Relaxed structures: TaMoSSe3

One point defect at a time was put into TaMoSSe3: Se-on-S antisite; Ta vacancy. The perfect cell has 24 atoms. Its lattice was held, and the atoms relaxed.

A neutral Se-on-S antisite in TaMoSSe3 (P3m1), 24-atom cell, relaxed in PBE+D3(BJ) (GPAW):
{"group": "P3m1", "cell": {"a": 6.637, "c": 12.484}, "sites": [["Mo", "1c", "2/3", "1/3", 0.7448], ["Mo", "3d", 0.1686, 0.3371, 0.745], ["S", "3d", 0.0002, 0.5001, 0.6253], ["Se", "1a", 0, 0, 0.613], ["Se", "1a", 0, 0, 0.8765], ["Se", "1c", "2/3", "1/3", 0.1136], ["Se", "1c", "2/3", "1/3", 0.3895], ["Se", "3d", 0.1666, 0.3333, 0.1138], ["Se", "3d", 0.1669, 0.3338, 0.3889], ["Se", "3d", 0.5003, 0.0007, 0.8793], ["Ta", "1a", 0, 0, 0.2516], ["Ta", "3d", 0.5003, 0.0007, 0.2515]]}

A neutral Ta vacancy in TaMoSSe3 (P3m1), 24-atom cell, relaxed in PBE+D3(BJ) (GPAW):
{"group": "P3m1", "cell": {"a": 6.637, "c": 12.484}, "sites": [["Mo", "1c", "2/3", "1/3", 0.7424], ["Mo", "3d", 0.1668, 0.3336, 0.7422], ["S", "1a", 0, 0, 0.6232], ["S", "3d", 0.5003, 0.0006, 0.6229], ["Se", "1a", 0, 0, 0.8761], ["Se", "1c", "2/3", "1/3", 0.1202], ["Se", "1c", "2/3", "1/3", 0.3853], ["Se", "3d", 0.1659, 0.3317, 0.1151], ["Se", "3d", 0.1662, 0.3325, 0.3905], ["Se", "3d", 0.5001, 0.0002, 0.8766], ["Ta", "3d", 0.014, 0.507, 0.253]]}
